Relaxed structures: YHfNi

Films of YHfNi were cut with (100) or (101) faces. Each has the bulk's composition, and bare surfaces. Indices refer to the conventional cell of the ordered crystal (P4/nmm). The in-plane lattice was held at the bulk's, and all atoms relaxed.

The (100) surface of YHfNi (P4/nmm), 13.3 Å film, relaxed in r2SCAN:
18
Lattice="4.4936 0 0 0 6.3859 0 0 0 24.1173" pbc="T T F"
Y 0 4.106 6.414
Hf 2.247 0.348 6.478
Ni 0 1.567 6.833
Ni 2.247 5.265 8.496
Hf 0 0.09 8.694
Y 2.247 2.564 8.737
Hf 2.247 0.01 10.908
Ni 0 1.265 11.003
Y 0 3.964 10.972
Y 2.247 2.422 13.145
Ni 2.247 5.121 13.114
Hf 0 6.376 13.209
Y 0 3.822 15.38
Hf 2.247 6.296 15.423
Ni 0 1.121 15.621
Ni 2.247 4.819 17.284
Hf 0 6.038 17.639
Y 2.247 2.28 17.703

The (100) surface of YHfNi (P4/nmm), 13.3 Å film, relaxed in PBEsol:
18
Lattice="4.447 0 0 0 6.3396 0 0 0 24.1173" pbc="T T F"
Hf 2.223 0.346 6.526
Y 0 4.111 6.467
Ni 0 1.576 6.884
Ni 2.223 5.206 8.534
Hf 0 0.076 8.729
Y 2.223 2.532 8.766
Hf 2.223 0.007 10.919
Ni 0 1.27 11.013
Y 0 3.947 10.979
Y 2.223 2.393 13.138
Ni 2.223 5.069 13.105
Hf 0 6.332 13.199
Y 0 3.808 15.351
Hf 2.223 6.264 15.388
Ni 0 1.134 15.583
Ni 2.223 4.764 17.233
Y 2.223 2.228 17.65
Hf 0 5.994 17.591

The (101) surface of YHfNi (P4/nmm), 14.6 Å film, relaxed in r2SCAN:
24
Lattice="7.8085 0 0 0 4.4936 0 0 0 26.608" pbc="T T F"
Y 0.603 0 6.747
Hf 5.222 0 6.88
Ni 6.34 2.247 7.515
Ni 2.965 0 8.041
Hf 3.961 2.247 8.643
Y 0.599 2.247 9.29
Y 5.925 0 10.088
Hf 2.671 0 10.535
Ni 3.715 2.247 11.2
Ni 0.354 0 11.661
Hf 1.405 2.247 12.41
Y 5.886 2.247 12.804
Y 3.377 0 13.804
Hf 0.05 0 14.198
Ni 1.101 2.247 14.947
Ni 5.548 0 15.408
Hf 6.593 2.247 16.073
Y 3.338 2.247 16.52
Y 0.856 0 17.318
Hf 5.302 0 17.965
Ni 6.298 2.247 18.566
Ni 2.923 0 19.093
Hf 4.041 2.247 19.728
Y 0.852 2.247 19.861

The (101) surface of YHfNi (P4/nmm), 14.6 Å film, relaxed in PBEsol:
24
Lattice="7.7438 0 0 0 4.447 0 0 0 26.608" pbc="T T F"
Y 0.522 0 6.828
Hf 5.134 0 6.92
Ni 6.263 2.223 7.59
Ni 2.881 0 8.078
Hf 3.902 2.223 8.677
Y 0.586 2.223 9.338
Y 5.851 0 10.1
Hf 2.632 0 10.56
Ni 3.684 2.223 11.226
Ni 0.324 0 11.668
Hf 1.393 2.223 12.42
Y 5.84 2.223 12.813
Y 3.346 0 13.795
Hf 0.05 0 14.188
Ni 1.119 2.223 14.94
Ni 5.502 0 15.382
Hf 6.555 2.223 16.047
Y 3.335 2.223 16.508
Y 0.856 0 17.27
Hf 5.284 0 17.931
Ni 6.306 2.223 18.53
Ni 2.924 0 19.018
Hf 4.053 2.223 19.688
Y 0.921 2.223 19.78
